Relaxed structures: InSbF6

Shear strain was applied to InSbF6 between [100] and [010]. The strain is the decrease of the right angle between them, in hundredths of a radian. Indices refer to the conventional cell of the ordered crystal (C2/m). Only the atoms relaxed in the strained cells.

InSbF6 (C2/m), +0.75% shear strain between [100] and [010], relaxed in PBEsol:
{"group": "P-1", "cell": {"a": 5.869, "b": 5.889, "c": 5.918, "alpha": 89.33, "beta": 60.38, "gamma": 60.3}, "sites": [["F", "2i", 0.0013, 0.1964, 0.2901], ["F", "2i", 0.0836, 0.2488, 0.7612], ["F", "2i", 0.4886, 0.7124, 0.7963], ["In", "1a", 0, 0, 0], ["Sb", "1g", 0, 0.5, 0.5]]}

InSbF6 (C2/m), +1.5% shear strain between [100] and [010], relaxed in r2SCAN:
{"group": "P-1", "cell": {"a": 5.791, "b": 5.816, "c": 5.881, "alpha": 89.15, "beta": 60.65, "gamma": 60.58}, "sites": [["F", "2i", 0.0538, 0.1635, 0.2701], ["F", "2i", 0.0963, 0.2487, 0.7622], ["F", "2i", 0.485, 0.6853, 0.7754], ["In", "1a", 0, 0, 0], ["Sb", "1g", 0, 0.5, 0.5]]}

InSbF6 (C2/m), +1.5% shear strain between [100] and [010], relaxed in PBEsol:
{"group": "P-1", "cell": {"a": 5.869, "b": 5.869, "c": 5.925, "alpha": 89.45, "beta": 60.56, "gamma": 60.34}, "sites": [["F", "2i", 0.0034, 0.193, 0.291], ["F", "2i", 0.0785, 0.2536, 0.7659], ["F", "2i", 0.4889, 0.7138, 0.7927], ["In", "1a", 0, 0, 0], ["Sb", "1g", 0, 0.5, 0.5]]}

InSbF6 (C2/m), +2.25% shear strain between [100] and [010], relaxed in r2SCAN:
{"group": "P-1", "cell": {"a": 5.791, "b": 5.797, "c": 5.887, "alpha": 89.27, "beta": 60.83, "gamma": 60.62}, "sites": [["F", "2i", 0.0557, 0.1608, 0.2704], ["F", "2i", 0.092, 0.2526, 0.766], ["F", "2i", 0.4853, 0.6866, 0.7724], ["In", "1a", 0, 0, 0], ["Sb", "1g", 0, 0.5, 0.5]]}

InSbF6 (C2/m), +2.25% shear strain between [100] and [010], relaxed in PBEsol:
{"group": "P-1", "cell": {"a": 5.85, "b": 5.869, "c": 5.931, "alpha": 60.74, "beta": 89.58, "gamma": 60.37}, "sites": [["F", "2i", 0.1843, 0.0157, 0.287], ["F", "2i", 0.2606, 0.0697, 0.7727], ["F", "2i", 0.2876, 0.5111, 0.2176], ["In", "1a", 0, 0, 0], ["Sb", "1f", 0.5, 0, 0.5]]}
